Relaxed structures: MnTiF6

Biaxial strain was applied to MnTiF6 in the (111) plane. Positive strain is tensile. The atoms and the rest of the lattice relaxed, so that the only stress is the imposed one.

MnTiF6 (Fm-3m), spin-polarized, relaxed in PBEsol (VASP):
{"group": "Fm-3m", "cell": {"a": 7.904}, "sites": [["F", "24e", 0, 0, 0.2626], ["Mn", "4a", 0, 0, 0], ["Ti", "4b", 0, 0, 0.5]]}

MnTiF6 (Fm-3m), spin-polarized, relaxed in WC (GPAW):
{"group": "Fm-3m", "cell": {"a": 7.917}, "sites": [["F", "24e", 0, 0, 0.263], ["Mn", "4a", 0, 0, 0], ["Ti", "4b", 0, 0, 0.5]]}

MnTiF6 (Fm-3m), -0.5% biaxial strain in the (111) plane, spin-polarized, relaxed in PBEsol (VASP):
{"group": "R-3m", "cell": {"a": 5.561, "c": 13.788}, "sites": [["F", "18h", 0.0158, 0.5079, 0.2455], ["Mn", "3a", 0, 0, 0], ["Ti", "3b", 0, 0, 0.5]]}

MnTiF6 (Fm-3m), -1% biaxial strain in the (111) plane, spin-polarized, relaxed in PBEsol (VASP):
{"group": "R-3m", "cell": {"a": 5.533, "c": 13.886}, "sites": [["F", "18h", 0.0149, 0.5075, 0.2451], ["Mn", "3a", 0, 0, 0], ["Ti", "3b", 0, 0, 0.5]]}

MnTiF6 (Fm-3m), -1.5% biaxial strain in the (111) plane, spin-polarized, relaxed in PBEsol (VASP):
{"group": "R-3m", "cell": {"a": 5.505, "c": 13.983}, "sites": [["F", "18h", 0.014, 0.507, 0.2448], ["Mn", "3a", 0, 0, 0], ["Ti", "3b", 0, 0, 0.5]]}

MnTiF6 (Fm-3m), -1.5% biaxial strain in the (111) plane, spin-polarized, relaxed in WC (GPAW):
{"group": "R-3m", "cell": {"a": 5.514, "c": 14.013}, "sites": [["F", "18h", 0.0145, 0.5073, 0.2446], ["Mn", "3a", 0, 0, 0], ["Ti", "3b", 0, 0, 0.5]]}

MnTiF6 (Fm-3m), -1.5% biaxial strain in the (111) plane, other dimensions held, spin-polarized, relaxed in PBEsol (VASP):
{"group": "R-3m", "cell": {"a": 5.505, "c": 13.69}, "sites": [["F", "18h", 0.0143, 0.5071, 0.2457], ["Mn", "3a", 0, 0, 0], ["Ti", "3b", 0, 0, 0.5]]}
